Relaxed structures: Si3N4

Biaxial strain was applied to Si3N4 in the (10-10) plane. Positive strain is tensile. The atoms and the rest of the lattice relaxed, so that the only stress is the imposed one.

Si3N4 (P31c), +0.8% biaxial strain in the (10-10) plane, relaxed in PBE (VASP):
{"group": "Cc", "cell": {"a": 7.872, "b": 13.455, "c": 5.705, "beta": 90.0}, "sites": [["N", "4a", 0.0006, 0, 0.9882], ["N", "4a", 0.1327, 0.4771, 0.4704], ["N", "4a", 0.1497, 0.1953, 0.4697], ["N", "4a", 0.2173, 0.1726, 0.9687], ["N", "4a", 0.3165, 0.0019, 0.734], ["N", "4a", 0.3378, 0.343, 0.233], ["N", "4a", 0.346, 0.3409, 0.7338], ["N", "4a", 0.4995, 0.1666, 0.6433], ["Si", "4a", 0.029, 0.4596, 0.1985], ["Si", "4a", 0.1732, 0.2561, 0.1968], ["Si", "4a", 0.2104, 0.0426, 0.9876], ["Si", "4a", 0.2971, 0.2146, 0.6967], ["Si", "4a", 0.3306, 0.4164, 0.4875], ["Si", "4a", 0.4595, 0.3727, 0.988]]}

Si3N4 (P31c), +1.6% biaxial strain in the (10-10) plane, relaxed in PBE (VASP):
{"group": "Cc", "cell": {"a": 7.934, "b": 13.391, "c": 5.751, "beta": 90.0}, "sites": [["N", "4a", 0.0011, 0.0001, 0.9874], ["N", "4a", 0.1326, 0.4771, 0.4712], ["N", "4a", 0.15, 0.1954, 0.4701], ["N", "4a", 0.217, 0.1729, 0.9682], ["N", "4a", 0.3161, 0.0022, 0.7327], ["N", "4a", 0.3374, 0.3433, 0.2319], ["N", "4a", 0.3469, 0.3412, 0.7333], ["N", "4a", 0.4994, 0.1667, 0.6462], ["Si", "4a", 0.0288, 0.4602, 0.2], ["Si", "4a", 0.1731, 0.2561, 0.1973], ["Si", "4a", 0.2102, 0.0422, 0.9865], ["Si", "4a", 0.2971, 0.2143, 0.697], ["Si", "4a", 0.3308, 0.4165, 0.4868], ["Si", "4a", 0.4595, 0.3723, 0.9876]]}

Si3N4 (P31c), +2.4% biaxial strain in the (10-10) plane, relaxed in PBE (VASP):
{"group": "Cc", "cell": {"a": 7.997, "b": 13.32, "c": 5.796, "beta": 90.0}, "sites": [["N", "4a", 0.0018, 0.0001, 0.9869], ["N", "4a", 0.1326, 0.4768, 0.472], ["N", "4a", 0.1499, 0.1958, 0.4703], ["N", "4a", 0.2169, 0.1732, 0.9676], ["N", "4a", 0.3161, 0.0018, 0.7329], ["N", "4a", 0.3368, 0.3435, 0.2308], ["N", "4a", 0.3478, 0.3416, 0.7329], ["N", "4a", 0.4988, 0.1665, 0.6473], ["Si", "4a", 0.0288, 0.461, 0.2015], ["Si", "4a", 0.1726, 0.2563, 0.1972], ["Si", "4a", 0.2103, 0.0417, 0.9863], ["Si", "4a", 0.2969, 0.214, 0.697], ["Si", "4a", 0.3312, 0.4166, 0.4861], ["Si", "4a", 0.4594, 0.3717, 0.9874]]}

Si3N4 (P31c), +2.4% biaxial strain in the (10-10) plane, other dimensions held, relaxed in PBE (VASP):
{"group": "Cc", "cell": {"a": 7.997, "b": 13.526, "c": 5.796, "beta": 90.0}, "sites": [["N", "4a", 0.0011, 0, 0.9866], ["N", "4a", 0.1323, 0.4771, 0.4718], ["N", "4a", 0.15, 0.1957, 0.4706], ["N", "4a", 0.2173, 0.1731, 0.969], ["N", "4a", 0.3156, 0.0028, 0.7321], ["N", "4a", 0.3362, 0.3441, 0.2303], ["N", "4a", 0.3486, 0.341, 0.7316], ["N", "4a", 0.4992, 0.1665, 0.6489], ["Si", "4a", 0.0286, 0.4601, 0.2006], ["Si", "4a", 0.173, 0.2565, 0.1979], ["Si", "4a", 0.2101, 0.0425, 0.9864], ["Si", "4a", 0.2974, 0.2145, 0.6978], ["Si", "4a", 0.3307, 0.4167, 0.486], ["Si", "4a", 0.4598, 0.3725, 0.9868]]}
